Computed properties of Na3AgBr3I (Pm-3m)

This crystal was derived from Na4Br3I (Pm-3m) by replacing 25% of the Na by Ag in an ordered pattern.

The geometry is from HSE06 (our DFT code, 420 eV cutoff) under symmetry constraints. Values from r2SCAN (our DFT code) and the machine-learned potential PET-OMAD-S follow a separate relaxation.

Computing times, on virtual CPUs of a shared AMD EPYC server
Method | k-points | One run
HSE06 (our DFT code) | 5×5×5 | 29 s on 4 CPUs
r2SCAN (our DFT code) | 5×5×5 | 22 s on 1 CPU
PBE0 (our DFT code) | 3×3×3 | 34 s on 1 CPU
PET-OMAD-S | n/a | under 1 s on 1 CPU
One run is the wall time to compute the 8-atom cell from scratch, at fixed geometry with those k-points, plus any analysis of its bands, orbitals and charges, which differs between methods. Semilocal runs correct the energies, forces and stresses of PBE0 (our DFT code) for a coarse k-mesh, and a single run's time leaves them out.

A machine-learned potential finds that this structure, once disturbed, distorts and gains at least 8 meV per atom. Spin-orbit coupling is left out of the properties listed below, though the crystal holds I. The formation energy's elemental references include the Br2 molecule and the I2 molecule.

Property | Method and value
Band gap (eV) | HSE06 gives 2.79, r2SCAN gives 2.00
Formation energy (eV/atom) | HSE06 gives −1.349, r2SCAN gives −1.455, PET-OMAD-S gives −1.234
Volume per atom (Å³) | HSE06 gives 27.97, r2SCAN gives 27.36, PET-OMAD-S gives 26.55
Bulk modulus (GPa) | PET-OMAD-S gives 24

In HSE06 the gap is indirect. PBEsol in the program VASP disagrees on the band gap, giving 1.20 eV. SG4 typically makes a semiconductor's gap 1.2 eV too narrow. SG4 in the program VASP disagrees on the band gap, giving 1.28 eV.

At 0 K, HSE06 finds a vibration that is very soft or unstable, though r2SCAN finds no imaginary vibration at the zone centre.

The crystal is cubic (Pm-3m). Its primitive cell in JSON:
{"lattice_angstrom": [[6.0708, 0.0, 0.0], [0.0, 6.0708, 0.0], [0.0, 0.0, 6.0708]], "species": ["Ag", "Na", "Na", "Na", "Br", "Br", "Br", "I"], "fractional": [[0.0, 0.0, 0.0], [0.0, 0.5, 0.5], [0.5, 0.0, 0.5], [0.5, 0.5, 0.0], [0.5, 0.0, 0.0], [0.0, 0.5, 0.0], [0.0, 0.0, 0.5], [0.5, 0.5, 0.5]]}